BaSrZn2O4 (Pmn21)

BaSrZn2O4 was derived from SrZnO2 (Pnma) by replacing 50% of the Sr by Ba in an ordered pattern.

Method
We optimised the atoms and lattice with plane-wave r2SCAN in our DFT code, keeping the symmetry. We then ran the hybrid HSE06 (our DFT code) and the hybrid DD-RSH-CAM+SOC (our DFT code) on the result. For comparison we relaxed it with PBEsol (our DFT code).

Computing times, on virtual CPUs of a shared AMD EPYC server
Method | k-points | One run
r2SCAN (our DFT code) | 4×7×2 | 1.8 min on 1 CPU
PBEsol (our DFT code) | 4×7×2 | 70 s on 1 CPU
TASK (VASP) | 4×7×2 | not given
r2SCAN+D4 (our DFT code) | 4×7×2 | 63 s on 1 CPU
HSE06 (our DFT code) | 2×4×1 | 61 s on 1 CPU
DD-RSH-CAM+SOC (our DFT code) | 2×4×1 | 5.2 min on 2 CPUs
One run is the wall time to compute the 16-atom cell from scratch, at fixed geometry with those k-points, plus any analysis of its bands, orbitals and charges, which differs between methods. One run of DD-RSH-CAM+SOC (our DFT code) leaves out the run for its permittivity.

DD-RSH-CAM is a range-separated dielectric-dependent hybrid on PBE, with full exact exchange at short range and a share 1/ε∞ at long range. Its range is here the published mean, and isn't fitted. By the cell's electronic permittivity in r2SCAN, 1/ε∞ is 24.9%.

Structure
data_BaSrZn2O4
_symmetry_space_group_name_H-M 'Pmn21'
_symmetry_Int_Tables_number 31
_cell_length_a 3.412
_cell_length_b 5.882
_cell_length_c 11.68
_cell_angle_alpha 90
_cell_angle_beta 90
_cell_angle_gamma 90
loop_
_atom_site_label
_atom_site_fract_x
_atom_site_fract_y
_atom_site_fract_z
O1 0 0.7544 0.2485
O2 0 0.2738 0.2415
O3 0 0.0124 0.5547
O4 0 0.5015 0.953
Zn1 0 0.0111 0.139
Zn2 0 0.51 0.3622
Ba1 0 0.9854 0.8746
Sr1 0 0.4803 0.6266

Properties
Band gap (eV): r2SCAN gives 2.76, HSE06 gives 3.82, PBEsol gives 2.21, DD-RSH-CAM+SOC gives 5.30
Formation energy (eV/atom): r2SCAN gives −2.277, PBEsol gives −2.117
Volume per atom (Å³): r2SCAN gives 14.65, PBEsol gives 14.37
Mean static permittivity: PBEsol gives 17.2
Bulk modulus (GPa): PBEsol gives 103
Harmonic-mean electron mass (m_e): r2SCAN gives 0.342, PBEsol gives 0.316

In r2SCAN the gap is direct; the valence edge is mainly O p.

Stability
At 0 K, r2SCAN finds a vibration that is very soft or unstable, though PBEsol finds no imaginary vibration at the zone centre. Its r2SCAN energy of mixing from SrZnO2 and BaZnO2 in the Pnma structure is +12 meV/atom.